Trigonal Hf2ZrTi5N8 from first principles

The starting structure is that of TiN (Fm-3m), with 1/8 of the Ti replaced by Zr and 1/4 of the Ti replaced by Hf in one ordered arrangement.

Method
Our DFT code relaxed the cell in r2SCAN, with our DFT code's soft PAW datasets, plane waves to 500 eV, Gaussian smearing of 0.1 eV. A copy was also relaxed with the machine-learned potential PET-OMAD-S, the hybrid HSE06 (our DFT code) and the hybrid HISS (our DFT code).

Computing times, on virtual CPUs of a shared AMD EPYC server
Method | k-points | One run
r2SCAN (our DFT code) | 11×11×11 | 2 min on 4 CPUs
r2SCAN (VASP) | 11×11×11 | not given
r2SCAN+SOC (our DFT code) | 11×11×11 | 3.3 min on 8 CPUs
HSE06 (our DFT code) | 10×10×10 | 2 min on 16 CPUs
HISS (our DFT code) | 10×10×10 | 2.5 min on 16 CPUs
PET-OMAD-S | n/a | under 1 s on 1 CPU
One run is the wall time to compute the 16-atom cell from scratch, at fixed geometry with those k-points, plus any analysis of its bands, orbitals and charges, which differs between methods.

HSE06 tends to make a metal's bands too wide and its moments too large, so a GGA is often nearer to measurement. HISS tends to make a metal's bands too wide and its moments too large, so a GGA is often nearer to measurement. HISS is a doubly range-separated hybrid on PBE, with exact exchange only at middle range. The density of states is a broadened average over interpolated bands, and can be 20% or more from the value at the Fermi level itself.

Structure
Trigonal, R3m (No. 160, hexagonal axes), with a = 3.087 Å, c = 60.241 Å
N 3a (0, 0, 0.3106), 3a (0, 0, 0.9376), 3a (0, 0, 0.5645), 3a (0, 0, 0.1912), 3a (0, 0, 0.8136), 3a (0, 0, 0.4360), 3a (0, 0, 0.0628), 3a (0, 0, 0.6836)
Ti 3a (0, 0, 0.9972), 3a (0, 0, 0.6242), 3a (0, 0, 0.2509), 3a (0, 0, 0.8782), 3a (0, 0, 0.7490)
Zr 3a (0, 0, 0.3733)
Hf 3a (0, 0, 0.5027), 3a (0, 0, 0.1245)

Properties
Property | Method and value
Formation energy (eV/atom) | r2SCAN gives −1.893, PET-OMAD-S gives −1.927, HSE06 gives −1.776
Bulk modulus (GPa) | PET-OMAD-S gives 254
Density of states within 0.4 eV of E_F (states/eV per atom) | r2SCAN gives 0.38, HSE06 gives 0.31, HISS gives 0.30

Stability
At 0 K, PET-OMAD-S finds no imaginary vibration in a supercell of 64 atoms.